Relaxed structures: V3S4

In V3S4, the spins of the V atoms were started parallel, alternating in sign from one plane of V to the next, or absent. The atoms, the lattice and the sizes of the moments relaxed in each state.

V3S4 (C2/m), spins ferromagnetic, relaxed in PBE (GPAW):
{"group": "C2/m", "cell": {"a": 12.632, "b": 3.254, "c": 5.866, "beta": 115.32}, "sites": [["S", "4i", 0.1095, 0, 0.4493], ["S", "4i", 0.1407, 0.5, 0.9808], ["V", "2a", 0, 0, 0], ["V", "4i", 0.2421, 0.5, 0.6814]]}

V3S4 (C2/m), spins alternating (010) planes, relaxed in PBE (GPAW):
{"group": "C2/m", "cell": {"a": 12.629, "b": 3.252, "c": 5.879, "beta": 115.41}, "sites": [["S", "4i", 0.1096, 0, 0.4483], ["S", "4i", 0.1401, 0.5, 0.9797], ["V", "2a", 0, 0, 0], ["V", "4i", 0.2421, 0.5, 0.6828]]}

V3S4 (C2/m), no spin, relaxed in PBE (GPAW):
{"group": "C2/m", "cell": {"a": 12.625, "b": 3.176, "c": 5.852, "beta": 115.1}, "sites": [["S", "4i", 0.1077, 0, 0.4429], ["S", "4i", 0.1386, 0.5, 0.9748], ["V", "2a", 0, 0, 0], ["V", "4i", 0.2419, 0.5, 0.6832]]}
